Relaxed structures: MoSSe

Superlattices of MoSSe and MoTeSe were built with (0001) interfaces. Each has n planes of S and then n of Te, and n was varied. Indices refer to the conventional cell of the ordered crystal (R3m). Each stands free: its atoms and lattice relaxed, so the two kinds of layer share one in-plane lattice. The two pure crystals are given unstrained, in the same structure.

Mo2TeSSe2 (R3m), 2 + 2 superlattice, relaxed in PBE+D3(BJ) (VASP):
{"group": "R3m", "cell": {"a": 3.303, "c": 76.462}, "sites": [["Mo", "3a", 0, 0, 0.1627], ["Mo", "3a", 0, 0, 0.4164], ["Mo", "3a", 0, 0, 0.671], ["Mo", "3a", 0, 0, 0.9173], ["S", "3a", 0, 0, 0.0635], ["S", "3a", 0, 0, 0.8098], ["Se", "3a", 0, 0, 0.105], ["Se", "3a", 0, 0, 0.3593], ["Se", "3a", 0, 0, 0.6056], ["Se", "3a", 0, 0, 0.8513], ["Te", "3a", 0, 0, 0.3127], ["Te", "3a", 0, 0, 0.559]]}
